Relaxed structures: MoTiS3Te

The amount of Sb in MoTiS3Te was varied, by putting it in place of one S atom (site 1 of 3) in cells of 24 and 12 atoms. In each cell the atoms and the lattice relaxed.

Sb substituting for S (site 1 of 3) in MoTiS3Te (P3m1), 8.33% Sb, spin-polarized, relaxed in PBE+D3(BJ) (VASP):
{"group": "P3m1", "cell": {"a": 6.583, "c": 12.563}, "sites": [["Mo", "1b", "1/3", "2/3", 0.2381], ["Mo", "3d", 0.3406, 0.1703, 0.2348], ["S", "1a", 0, 0, 0.1205], ["S", "1b", "1/3", "2/3", 0.8916], ["S", "3d", 0.0046, 0.5023, 0.1154], ["S", "3d", 0.3307, 0.1654, 0.8896], ["S", "3d", 0.5009, 0.0017, 0.3573], ["Sb", "1a", 0, 0, 0.3885], ["Te", "1b", "1/3", "2/3", 0.614], ["Te", "3d", 0.3375, 0.1688, 0.6139], ["Ti", "1a", 0, 0, 0.7735], ["Ti", "3d", 0.0001, 0.5001, 0.7803]]}

Sb substituting for S (site 1 of 3) in MoTiS3Te (P3m1), 16.7% Sb, spin-polarized, relaxed in PBE+D3(BJ) (VASP):
12
Lattice="-1.6305 2.824 0 -1.6305 -2.824 0 0 0 25.8322" pbc="T T T"
S -1.63 0.941 1.269
Mo -1.63 -0.941 2.736
Sb -1.63 0.941 4.889
Te -1.63 -0.941 8.147
Ti -1.63 0.941 10.247
S -1.63 -0.941 11.665
S -1.63 0.941 14.548
Mo -1.63 -0.941 16.077
S -1.63 0.941 17.607
Te -1.63 -0.941 20.728
Ti -1.63 0.941 22.833
S -1.63 -0.941 24.248
